Computed properties of BaScGa8 (C2/m)

This crystal was modelled from BaHfGa8 (C2/m; itself made from EuAl4 by substitution) by replacing Hf by Sc.

Structure relaxed by PBEsol in the program GPAW. Relaxed separately: the machine-learned potential SevenNet-l3i5.

Computing times, on virtual CPUs of a shared server
Method | k-points | One run
PBEsol (GPAW) | 7×7×4 | 5.4 min on 4 CPUs
SevenNet-l3i5 | n/a | under 1 s on 1 CPU
One run is the wall time to compute the 10-atom cell from scratch, at fixed geometry with those k-points, plus any analysis of its bands, orbitals and charges, which differs between methods.

The density of states is a broadened average over interpolated bands, and can be 20% or more from the value at the Fermi level itself.

The crystal is monoclinic, C2/m (No. 12), with a = 11.351 Å, b = 4.598 Å, c = 8.187 Å, β = 110.0°. Its sites are Ga 4i (0.2174, 0, 0.386), 4i (0.7423, 0, 0.166), 4i (0.5874, 0, 0.340), 4i (0.3553, 0, 0.187); Ba 2a (0, 0, 0); Sc 2c (0, 0, 1/2).

At 0 K, SevenNet-l3i5 finds a vibration that is very soft or unstable.

Method | Formation energy (eV/atom) | Volume per atom (Å³) | Bulk modulus (GPa) | Density of states at E_F (states/eV per atom)
PBEsol | −0.355 | 20.07 | n/a | 0.38
SevenNet-l3i5 | −0.356 | 20.94 | 52 | n/a

It has no band gap in PBEsol, and the states at the Fermi level are mainly Sc d and Ga p.